Relaxed structures from a DFT study of interstitial O in As2Se3 (C2/m)

They can include metastable forms and reference structures, such as a clean host or a free molecule. Learned potentials proposed many of the starting structures, and made any amorphous part.

A periodic cell (As20OSe30, charge -2), relaxed in r2SCAN+rVV10:
51
Lattice="-0.8078 0 9.4708 6.8407 -9.333 0.0162 6.8407 9.333 0.0162" pbc="T T T"
Se 5.17 -1.864 0.151
Se 4.968 -5.619 0.338
Se 4.965 1.89 0.338
Se 11.791 0.012 0.434
Se 4.95 5.591 0.413
As 9.403 -3.728 1.25
As 9.406 0.002 1.249
As 2.662 1.994 1.253
As 9.505 3.611 1.266
As 2.739 -1.864 1.422
Se 6.786 -3.871 2.506
Se 6.781 0.139 2.5
Se 7.32 7.467 2.592
Se 6.999 -7.471 2.8
Se 6.997 3.747 2.779
Se 3.337 3.86 3.142
Se 3.48 -3.809 3.228
Se 9.764 -1.864 3.206
Se 3.482 0.073 3.231
Se 10.168 1.745 3.16
As 7.533 -1.863 3.811
As 7.927 -5.544 3.999
As 7.911 1.819 3.986
As 1.29 0.054 4.106
As 8.126 5.554 4.112
O 5.187 7.465 4.493
As 4.757 -1.864 5.351
As 4.911 -5.657 5.502
As 12.119 -0.324 5.512
As 4.902 1.929 5.496
As 5.276 5.921 5.494
Se 9.774 -3.642 6.226
Se 9.777 -0.086 6.223
Se 2.609 1.952 6.23
Se 2.546 -1.866 6.312
Se 9.458 3.65 6.253
Se 5.794 -3.681 6.709
Se 5.789 -0.044 6.705
Se 5.881 -7.22 7.087
Se 5.874 3.485 7.087
Se 6.068 7.464 7.268
As 10.327 1.789 8.091
As 3.486 3.816 8.078
As 3.362 -3.706 8.204
As 10.196 -1.864 8.182
As 3.362 -0.029 8.209
Se 7.837 -1.865 8.963
Se 7.81 -5.595 9.132
Se 7.811 1.862 9.128
Se 1.036 -0.028 9.24
Se 7.88 5.629 9.253

A periodic cell (As40OSe60, charge -2), relaxed in r2SCAN+rVV10:
101
Lattice="-13.6814 0 -0.0324 -6.0329 9.333 -9.487 -6.0329 -9.333 -9.487" pbc="T T T"
Se -13.855 0.066 -18.596
As -16.21 0.04 -17.714
Se -18.69 -0.005 -16.22
Se -11.829 1.886 -16.168
Se -11.792 -1.86 -16.142
Se -15.428 -1.868 -15.762
Se -22.255 0.035 -15.783
Se -15.468 1.877 -15.814
As -17.658 -1.866 -14.87
As -17.696 1.863 -14.874
As -10.88 3.771 -14.88
As -10.781 -3.745 -14.779
As -10.773 0.024 -14.771
As -14.113 -3.739 -13.598
As -20.944 -1.868 -13.646
As -14.108 -0.006 -13.595
As -14.113 3.731 -13.577
As -20.862 1.924 -13.527
Se -9.492 -5.668 -12.708
Se -16.342 -3.753 -12.656
Se -9.523 -1.864 -12.709
Se -16.338 0.023 -12.657
Se -9.48 1.935 -12.708
Se -9.218 5.706 -12.68
Se -16.338 3.746 -12.631
Se -19.961 -3.695 -12.275
Se -19.956 -0.047 -12.27
Se -13.098 -5.606 -12.232
Se -13.106 -1.871 -12.242
Se -13.095 1.865 -12.226
Se -13.086 5.592 -12.233
Se -19.904 3.494 -11.949
As -8.573 -7.513 -10.879
As -8.567 3.771 -10.876
As -15.579 -5.589 -10.763
As -8.718 -3.727 -10.788
As -15.613 -1.874 -10.794
As -8.712 -0.023 -10.782
As -15.587 1.85 -10.76
As -8.678 7.465 -10.785
As -15.553 5.599 -10.745
Se -17.959 -1.877 -9.957
Se -17.911 1.915 -9.857
Se -11.087 -7.491 -9.795
Se -17.903 -5.656 -9.845
Se -11.08 -3.709 -9.791
Se -11.082 -0.032 -9.801
Se -11.082 3.751 -9.798
Se -11.036 7.462 -9.85
Se -17.864 5.582 -9.742
Se -7.772 -1.87 -9.294
Se -7.898 -5.564 -9.166
Se -7.898 1.836 -9.164
Se -14.675 -7.43 -9.124
Se -14.783 -3.694 -9.115
Se -14.798 -0.038 -9.104
Se -14.68 3.703 -9.118
Se -7.826 5.545 -9.105
Se -14.664 7.467 -9.124
As -10.221 -5.655 -8.233
As -17.166 -3.713 -8.227
As -10.208 -1.867 -8.164
As -17.177 -0.014 -8.224
As -10.229 1.925 -8.243
As -10.18 5.578 -8.224
As -16.991 -7.397 -8.139
As -17 3.678 -8.147
As -17.002 7.475 -8.121
Se -12.524 -1.87 -6.986
Se -6.005 -3.848 -6.895
Se -6.022 0.107 -6.884
Se -12.702 -5.601 -6.719
Se -12.708 1.872 -6.725
Se -5.803 3.712 -6.68
Se -12.665 5.609 -6.735
Se -16.669 -1.865 -6.45
Se -16.297 -5.473 -6.343
Se -9.432 -3.745 -6.286
Se -9.431 0.004 -6.27
Se -16.312 1.737 -6.348
Se -9.444 3.712 -6.321
Se -16.23 5.559 -6.304
As -5.205 -1.862 -5.601
As -11.666 -3.727 -5.437
As -11.674 -0.001 -5.446
As -4.859 1.832 -5.385
As -11.671 3.743 -5.389
O -14.564 -1.857 -4.954
As -8.106 -1.875 -4.085
As -8.099 1.853 -4.091
As -14.509 -3.417 -3.997
As -14.521 -0.304 -3.99
As -14.845 3.671 -4.043
Se -3.197 -0.102 -3.184
Se -10.307 -1.864 -3.096
Se -10.32 1.853 -3.135
Se -7.063 0.003 -2.751
Se -13.88 2.118 -2.452
Se -13.699 -1.859 -2.209
As -9.528 -0.002 -1.258
Se -11.833 0.021 -0.248

A periodic cell (As40OSe60), relaxed in r2SCAN+rVV10:
101
Lattice="-13.6814 0 -0.0324 -6.0329 9.333 -9.487 -6.0329 -9.333 -9.487" pbc="T T T"
Se -13.864 0 -18.655
As -16.199 0.022 -17.657
Se -11.788 1.86 -16.261
Se -11.812 -1.857 -16.23
Se -18.653 0.007 -16.241
Se -22.219 -0.006 -15.88
Se -15.461 -1.919 -15.827
Se -15.403 1.861 -15.834
As -10.844 -3.731 -14.87
As -17.676 -1.872 -14.872
As -10.734 0.019 -14.858
As -17.622 1.857 -14.866
As -10.84 3.743 -14.888
As -14.025 -0.279 -13.777
As -14.102 -3.853 -13.606
As -20.936 -1.871 -13.618
As -20.937 1.864 -13.622
As -14.034 3.875 -13.478
O -12.883 0.97 -13.094
Se -16.344 -3.749 -12.667
Se -9.493 -1.869 -12.677
Se -16.185 0.013 -12.719
Se -9.497 1.866 -12.69
Se -16.312 3.785 -12.671
Se -9.491 5.614 -12.66
Se -9.492 -5.609 -12.642
Se -13.077 -2.05 -12.274
Se -19.932 0.002 -12.254
Se -13.095 -5.668 -12.225
Se -19.934 -3.734 -12.243
Se -19.95 3.735 -12.236
Se -13.091 5.752 -12.198
Se -12.95 2.311 -11.88
As -8.706 -7.473 -10.794
As -15.565 -5.619 -10.797
As -8.723 -3.748 -10.79
As -15.528 -1.877 -10.846
As -8.739 0 -10.803
As -15.524 1.906 -10.774
As -8.718 3.747 -10.793
As -15.601 5.649 -10.794
As -8.727 7.472 -10.785
Se -17.867 -1.856 -9.877
Se -11.042 -7.48 -9.792
Se -17.896 -5.608 -9.827
Se -11.058 -3.757 -9.811
Se -11.071 -0.01 -9.84
Se -17.901 1.863 -9.833
Se -11.055 3.773 -9.795
Se -17.914 5.613 -9.831
Se -11.057 7.471 -9.81
Se -14.673 -7.462 -9.192
Se -7.837 -5.592 -9.169
Se -14.693 -3.745 -9.175
Se -7.866 -1.852 -9.178
Se -14.679 0.017 -9.182
Se -7.872 1.87 -9.169
Se -14.703 3.769 -9.16
Se -7.852 5.595 -9.171
Se -14.693 7.486 -9.181
As -17.022 -7.455 -8.194
As -10.172 -5.608 -8.174
As -17.018 -3.717 -8.214
As -10.2 -1.883 -8.19
As -17.028 0.005 -8.233
As -10.214 1.864 -8.196
As -17.066 3.731 -8.2
As -10.206 5.611 -8.179
As -17.018 7.485 -8.191
Se -5.819 -3.726 -6.766
Se -12.659 -1.875 -6.774
Se -5.822 -0.002 -6.771
Se -12.683 1.869 -6.787
Se -5.825 3.734 -6.767
Se -12.657 5.61 -6.772
Se -12.623 -5.625 -6.743
Se -16.249 -5.582 -6.356
Se -16.251 -1.865 -6.355
Se -9.44 0.013 -6.352
Se -16.272 1.87 -6.354
Se -9.407 -3.721 -6.333
Se -9.441 3.708 -6.346
Se -16.261 5.591 -6.349
As -11.637 -3.73 -5.394
As -4.807 -1.864 -5.404
As -11.674 0.007 -5.417
As -4.825 1.863 -5.401
As -11.667 3.725 -5.41
As -14.911 -3.733 -4.137
As -8.096 -1.801 -4.132
As -14.907 -0.007 -4.131
As -8.075 1.852 -4.119
As -14.912 3.734 -4.126
Se -10.327 -1.836 -3.189
Se -3.456 0.006 -3.162
Se -10.313 1.867 -3.182
Se -13.908 -1.868 -2.762
Se -7.072 0.014 -2.757
Se -13.909 1.864 -2.758
As -9.54 0.019 -1.306
Se -11.87 0.012 -0.333

A periodic cell (As20OSe30), relaxed in r2SCAN+rVV10:
51
Lattice="-0.8078 0 9.4708 6.8407 -9.333 0.0162 6.8407 9.333 0.0162" pbc="T T T"
Se 5.047 -1.867 0.232
Se 5.046 1.854 0.229
Se 4.958 -5.595 0.338
Se 4.954 5.579 0.336
Se 11.819 -0.008 0.389
As 2.675 -1.853 1.322
As 9.479 -0.006 1.322
As 2.669 1.832 1.32
As 9.483 3.705 1.346
As 9.482 -3.72 1.351
Se 7.125 -7.414 2.621
Se 7.125 7.394 2.623
Se 7.026 -3.744 2.726
Se 7.019 -0.007 2.711
Se 7.026 3.726 2.725
Se 10.242 -1.891 3.094
Se 10.24 1.879 3.094
Se 3.463 -3.792 3.176
Se 3.35 -0.009 3.16
Se 3.462 3.772 3.176
As 8.026 -1.879 4.037
As 1.004 -0.009 4.007
As 8.023 1.862 4.037
As 8.074 -5.602 4.074
As 8.074 5.584 4.074
O 12.332 -0.006 4.357
As 4.781 -1.885 5.351
As 4.775 1.868 5.351
As 4.91 -5.619 5.479
As 4.902 5.6 5.476
As 11.863 -0.009 5.956
Se 2.56 -1.898 6.232
Se 9.543 -0.006 6.173
Se 2.555 1.882 6.234
Se 9.482 -3.706 6.256
Se 9.49 3.691 6.259
Se 5.82 -3.699 6.731
Se 5.759 -0.007 6.711
Se 5.817 3.68 6.727
Se 5.957 -7.338 7.031
Se 5.954 7.32 7.027
As 3.254 -3.693 8.137
As 3.25 3.671 8.138
As 3.384 -0.009 8.177
As 10.159 -1.931 8.272
As 10.161 1.91 8.273
Se 7.794 -5.644 9.121
Se 7.835 -1.896 9.134
Se 7.834 1.876 9.13
Se 7.798 5.623 9.115
Se 1.008 -0.012 9.223

A periodic cell (As40OSe60), relaxed in r2SCAN+rVV10:
101
Lattice="-13.6814 0 -0.0324 -6.0329 9.333 -9.487 -6.0329 -9.333 -9.487" pbc="T T T"
Se -13.897 0.005 -18.67
As -16.235 0.003 -17.699
Se -11.783 -1.903 -16.358
Se -11.793 1.899 -16.359
Se -18.705 0.001 -16.297
Se -15.468 -1.861 -15.898
Se -22.328 -0.001 -15.858
Se -15.473 1.858 -15.899
As -10.816 -3.717 -14.888
As -17.69 -1.863 -14.943
As -10.986 -0.002 -14.937
As -17.695 1.875 -14.942
As -10.828 3.715 -14.901
O -13.423 0.014 -14.645
As -20.91 -1.869 -13.614
As -20.908 1.86 -13.609
As -14.071 -3.728 -13.539
As -14.074 3.722 -13.541
As -13.916 0.001 -13.058
Se -9.487 -5.582 -12.672
Se -16.305 -3.708 -12.653
Se -9.456 -1.846 -12.663
Se -16.255 0.002 -12.72
Se -9.455 1.852 -12.662
Se -16.307 3.71 -12.657
Se -9.48 5.583 -12.669
Se -13.08 -5.617 -12.254
Se -19.914 -3.736 -12.253
Se -19.89 -0.001 -12.246
Se -19.911 3.734 -12.248
Se -13.083 5.609 -12.25
Se -12.983 -1.993 -11.979
Se -12.981 1.99 -11.981
As -8.728 -7.467 -10.803
As -15.57 -5.641 -10.806
As -8.732 -3.729 -10.795
As -8.681 0 -10.784
As -8.725 3.724 -10.796
As -15.573 5.63 -10.808
As -8.726 7.458 -10.804
As -15.577 -1.912 -10.714
As -15.582 1.902 -10.711
Se -11.064 -7.446 -9.848
Se -17.892 -5.613 -9.838
Se -11.047 -3.7 -9.825
Se -17.902 -1.875 -9.807
Se -11.013 -0.002 -9.787
Se -17.905 1.868 -9.805
Se -11.039 3.694 -9.822
Se -17.894 5.6 -9.835
Se -11.06 7.437 -9.85
Se -14.646 -7.473 -9.211
Se -7.855 -5.615 -9.168
Se -7.828 -1.874 -9.164
Se -7.824 1.88 -9.164
Se -7.846 5.62 -9.17
Se -14.643 7.471 -9.218
Se -14.704 -3.734 -9.15
Se -14.704 0.004 -9.105
Se -14.704 3.734 -9.149
As -17.012 -7.499 -8.171
As -10.172 -5.659 -8.161
As -17.054 -3.763 -8.188
As -10.168 -1.888 -8.19
As -10.16 1.897 -8.187
As -17.051 3.766 -8.189
As -10.164 5.666 -8.163
As -17.006 7.503 -8.169
As -17.041 0.001 -8.14
Se -12.661 -5.592 -6.779
Se -12.625 -1.879 -6.759
Se -12.622 1.884 -6.76
Se -12.652 5.596 -6.783
Se -5.81 -3.74 -6.744
Se -5.821 0.001 -6.719
Se -5.809 3.742 -6.731
Se -16.234 -5.599 -6.355
Se -9.391 -3.774 -6.301
Se -16.268 -1.871 -6.334
Se -9.398 -0.002 -6.285
Se -16.267 1.863 -6.331
Se -9.389 3.771 -6.299
Se -16.229 5.591 -6.346
As -11.629 -3.742 -5.388
As -4.81 -1.87 -5.356
As -11.635 0.004 -5.393
As -4.809 1.871 -5.35
As -11.628 3.749 -5.388
As -14.887 -3.746 -4.125
As -8.083 -1.871 -4.145
As -14.901 -0.005 -4.133
As -8.086 1.859 -4.144
As -14.893 3.737 -4.127
Se -10.302 -1.88 -3.175
Se -3.46 -0.001 -3.185
Se -10.303 1.881 -3.174
Se -13.901 -1.868 -2.759
Se -7.067 -0.004 -2.781
Se -13.904 1.863 -2.76
As -9.487 -0.007 -1.3
Se -11.847 -0.007 -0.319

A periodic cell (As20OSe30), relaxed in HSE06:
51
Lattice="-0.8078 0 9.4708 6.8407 -9.333 0.0162 6.8407 9.333 0.0162" pbc="T T T"
Se 5.065 -5.522 0.285
Se 4.956 -1.799 0.333
Se 4.986 5.582 0.341
Se 12.029 0.039 0.371
Se 4.83 1.893 0.408
As 2.505 1.85 1.232
As 2.693 -1.842 1.291
As 9.672 0.053 1.322
As 9.609 3.759 1.283
As 9.568 -3.726 1.38
Se 6.549 -7.803 2.228
Se 6.945 7.221 2.58
Se 7.072 -3.538 2.744
Se 7.126 0.101 2.654
Se 7.11 3.731 2.705
Se 3.427 -3.648 3.249
Se 3.066 0.052 3.186
Se 3.326 3.771 3.173
Se 10.287 -1.849 3.289
Se 10.276 1.921 3.339
O 7.048 -6.629 3.711
As 0.734 -0.1 3.735
As 8.026 -1.717 4.053
As 8.021 1.902 4.087
As 8.026 5.567 4.064
As 8.027 -5.284 4.243
As 4.727 -5.561 5.369
As 4.784 -1.798 5.407
As 11.598 0.041 5.404
As 4.769 1.919 5.445
As 4.756 5.636 5.382
Se 2.566 -1.798 6.332
Se 2.554 1.907 6.338
Se 9.385 -3.602 6.436
Se 9.437 0.047 6.37
Se 9.408 3.773 6.409
Se 5.8 7.448 6.648
Se 5.747 -7.4 6.728
Se 5.758 -3.639 6.686
Se 5.753 3.771 6.73
Se 5.766 0.066 6.763
As 3.322 -3.658 8.109
As 10.212 -1.913 8.17
As 3.319 0.029 8.159
As 10.308 1.945 8.195
As 3.279 3.706 8.206
Se 1.012 -0.028 9.1
Se 7.832 -5.505 9.15
Se 7.973 -1.748 9.212
Se 7.9 5.567 9.162
Se 7.968 1.891 9.265

A periodic cell (As20OSe30, charge -1, net moment 1 μB), relaxed in HSE06:
51
Lattice="-0.8078 0 9.4708 6.8407 -9.333 0.0162 6.8407 9.333 0.0162" pbc="T T T"
Se 4.933 -1.863 0.227
Se 4.931 1.85 0.227
Se 4.93 -5.561 0.31
Se 11.894 -0.009 0.256
Se 4.93 5.546 0.31
As 9.498 -3.724 1.307
As 9.586 -0.01 1.313
As 9.497 3.705 1.309
As 2.686 -1.778 1.401
As 2.685 1.763 1.404
Se 7.056 -7.405 2.654
Se 7.174 -0.011 2.678
Se 7.059 7.391 2.652
Se 7.077 -3.706 2.767
Se 7.076 3.689 2.764
Se 3.41 -0.009 3.009
Se 3.429 -3.737 3.15
Se 10.339 -1.894 3.098
Se 10.337 1.876 3.1
Se 3.432 3.72 3.149
As 8.155 -1.865 4.034
As 8.15 1.847 4.031
As 8.066 -5.606 4.068
As 0.7 -0.007 4.078
As 8.062 5.591 4.066
O 12.546 -0.008 4.599
As 4.855 -5.493 5.413
As 4.703 -1.814 5.361
As 4.704 1.795 5.363
As 4.861 5.477 5.418
Se 9.754 -0.008 6.149
Se 9.449 -3.744 6.221
Se 2.476 -1.882 6.241
Se 2.476 1.865 6.243
Se 9.444 3.729 6.226
As 12.095 -0.006 6.272
Se 5.751 -3.58 6.664
Se 5.693 -0.01 6.714
Se 5.751 3.561 6.666
Se 5.929 -6.974 7.002
Se 5.931 6.959 7.006
As 3.171 -3.69 8.149
As 3.171 3.668 8.149
As 10.2 -1.952 8.207
As 3.238 -0.011 8.182
As 10.197 1.933 8.207
Se 7.798 -5.527 9.14
Se 7.796 5.507 9.141
Se 7.906 -1.858 9.152
Se 0.97 -0.011 9.192
Se 7.906 1.839 9.152

A periodic cell (As20OSe30, charge -2), relaxed in HSE06:
51
Lattice="-0.8078 0 9.4708 6.8407 -9.333 0.0162 6.8407 9.333 0.0162" pbc="T T T"
Se 4.905 -1.857 0.201
Se 11.932 -0.009 0.212
Se 4.904 1.842 0.202
Se 4.93 -5.503 0.35
Se 4.932 5.49 0.35
As 9.518 -3.713 1.311
As 9.597 -0.007 1.279
As 9.515 3.697 1.309
As 2.671 -1.783 1.412
As 2.669 1.766 1.411
Se 7.222 -0.009 2.629
Se 7.064 -7.408 2.658
Se 7.066 7.389 2.659
Se 7.082 -3.665 2.793
Se 7.081 3.648 2.795
Se 3.494 -0.009 2.949
Se 3.403 -3.724 3.148
Se 10.369 -1.884 3.132
Se 10.368 1.868 3.133
Se 3.4 3.704 3.15
As 8.177 -1.855 4.037
As 8.174 1.839 4.036
As 8.044 -5.605 4.087
As 0.759 -0.008 4.087
As 8.046 5.591 4.088
O 12.69 -0.006 4.707
As 4.616 -1.776 5.346
As 4.611 1.76 5.347
As 4.798 -5.441 5.356
As 4.794 5.422 5.356
Se 9.385 -3.74 6.2
Se 2.385 -1.879 6.24
Se 9.966 -0.01 6.231
Se 2.381 1.862 6.243
Se 9.388 3.724 6.201
As 12.355 -0.01 6.435
Se 5.687 -3.521 6.613
Se 5.684 3.503 6.615
Se 5.634 -0.008 6.7
Se 5.891 -6.821 6.934
Se 5.889 6.803 6.933
As 3.168 -3.714 8.188
As 10.252 -1.935 8.154
As 3.171 -0.01 8.172
As 10.254 1.915 8.154
As 3.165 3.694 8.191
Se 7.928 -1.839 9.149
Se 7.929 1.819 9.148
Se 7.795 -5.492 9.18
Se 0.928 -0.011 9.203
Se 7.798 5.473 9.176

A periodic cell (As20OSe30), relaxed in DD-RSH-CAM:
51
Lattice="-0.8078 0 9.4708 6.8407 -9.333 0.0162 6.8407 9.333 0.0162" pbc="T T T"
Se 5.075 -5.521 0.276
Se 4.966 -1.802 0.327
Se 4.995 5.584 0.338
Se 12.033 0.041 0.367
Se 4.846 1.893 0.399
As 2.506 1.85 1.229
As 2.688 -1.839 1.288
As 9.661 0.053 1.329
As 9.605 3.761 1.287
As 9.559 -3.723 1.374
Se 6.568 -7.782 2.236
Se 6.952 7.225 2.582
Se 7.078 -3.544 2.744
Se 7.139 0.098 2.663
Se 7.124 3.732 2.715
Se 3.074 0.054 3.195
Se 3.328 3.764 3.188
Se 3.444 -3.65 3.255
Se 10.3 -1.852 3.296
Se 10.293 1.917 3.342
O 7.05 -6.625 3.701
As 0.738 -0.096 3.748
As 8.036 -1.724 4.072
As 8.034 1.9 4.107
As 8.04 5.571 4.084
As 8.02 -5.299 4.249
As 4.713 -5.56 5.354
As 4.774 -1.8 5.394
As 11.589 0.038 5.387
As 4.761 1.922 5.433
As 4.742 5.637 5.365
Se 2.555 -1.797 6.326
Se 2.543 1.907 6.337
Se 9.371 -3.605 6.433
Se 9.423 0.046 6.363
Se 9.392 3.771 6.4
Se 5.787 7.446 6.648
Se 5.738 -7.403 6.719
Se 5.745 -3.639 6.686
Se 5.743 3.773 6.729
Se 5.756 0.066 6.764
As 3.329 -3.657 8.105
As 10.223 -1.905 8.169
As 3.33 0.033 8.156
As 10.315 1.942 8.192
As 3.288 3.712 8.197
Se 1.005 -0.029 9.104
Se 7.824 -5.504 9.153
Se 7.963 -1.753 9.22
Se 7.891 5.568 9.168
Se 7.96 1.891 9.269

A periodic cell (As20OSe30, charge -1, net moment 1 μB), relaxed in DD-RSH-CAM:
51
Lattice="-0.8078 0 9.4708 6.8407 -9.333 0.0162 6.8407 9.333 0.0162" pbc="T T T"
Se 4.938 -1.863 0.222
Se 11.901 -0.008 0.249
Se 4.937 1.849 0.223
Se 4.939 -5.559 0.305
Se 4.94 5.543 0.306
As 9.496 -3.721 1.316
As 9.575 -0.01 1.316
As 9.495 3.703 1.317
As 2.675 -1.785 1.398
As 2.673 1.769 1.401
Se 7.064 -7.399 2.654
Se 7.185 -0.011 2.678
Se 7.068 7.384 2.653
Se 7.09 -3.702 2.773
Se 7.088 3.686 2.769
Se 3.416 -0.009 3.015
Se 10.351 -1.894 3.101
Se 10.348 1.876 3.103
Se 3.441 -3.738 3.156
Se 3.445 3.721 3.156
As 8.158 1.847 4.048
As 8.076 -5.606 4.088
As 8.164 -1.865 4.051
As 0.719 -0.007 4.082
As 8.073 5.591 4.086
O 12.579 -0.008 4.609
As 4.686 -1.813 5.342
As 4.687 1.794 5.344
As 4.839 -5.494 5.397
As 4.847 5.477 5.402
Se 9.765 -0.008 6.138
Se 9.429 -3.744 6.217
Se 2.457 -1.882 6.236
Se 2.458 1.865 6.238
Se 9.424 3.729 6.221
As 12.114 -0.006 6.263
Se 5.735 -3.582 6.657
Se 5.678 -0.01 6.708
Se 5.735 3.562 6.66
Se 5.922 -6.969 6.996
Se 5.924 6.955 7.001
As 3.177 -3.691 8.15
As 3.178 3.67 8.15
As 10.203 -1.947 8.204
As 3.24 -0.01 8.176
As 10.201 1.929 8.204
Se 7.791 -5.537 9.152
Se 7.898 -1.859 9.155
Se 0.957 -0.011 9.198
Se 7.898 1.839 9.154
Se 7.79 5.516 9.153

A periodic cell (As20OSe30, charge -2), relaxed in DD-RSH-CAM:
51
Lattice="-0.8078 0 9.4708 6.8407 -9.333 0.0162 6.8407 9.333 0.0162" pbc="T T T"
Se 4.911 -1.858 0.197
Se 11.938 -0.009 0.207
Se 4.909 1.842 0.199
Se 4.937 -5.504 0.345
Se 4.939 5.491 0.345
As 9.514 -3.712 1.318
As 9.587 -0.007 1.285
As 9.512 3.696 1.316
As 2.66 -1.788 1.41
As 2.657 1.77 1.409
Se 7.232 -0.009 2.632
Se 7.07 -7.402 2.66
Se 7.071 7.384 2.661
Se 7.094 -3.661 2.799
Se 7.093 3.645 2.8
Se 3.504 -0.009 2.952
Se 10.378 -1.885 3.131
Se 10.377 1.87 3.133
Se 3.414 -3.725 3.153
Se 3.412 3.705 3.154
As 8.053 -5.605 4.107
As 8.184 -1.857 4.055
As 0.775 -0.008 4.09
As 8.18 1.841 4.054
As 8.056 5.591 4.107
O 12.722 -0.006 4.716
As 4.786 -5.443 5.343
As 4.603 -1.776 5.329
As 4.599 1.76 5.331
As 4.783 5.424 5.343
Se 9.369 -3.742 6.195
Se 2.369 -1.879 6.236
Se 9.974 -0.01 6.213
Se 2.365 1.862 6.239
Se 9.372 3.726 6.195
As 12.368 -0.01 6.425
Se 5.674 -3.522 6.609
Se 5.671 3.504 6.611
Se 5.621 -0.008 6.697
Se 5.886 -6.819 6.93
Se 5.884 6.802 6.929
As 3.172 -3.713 8.184
As 10.255 -1.93 8.155
As 3.175 -0.01 8.171
As 10.257 1.911 8.154
As 3.169 3.692 8.187
Se 7.787 -5.502 9.187
Se 7.919 -1.84 9.152
Se 0.918 -0.011 9.208
Se 7.92 1.819 9.15
Se 7.79 5.482 9.182
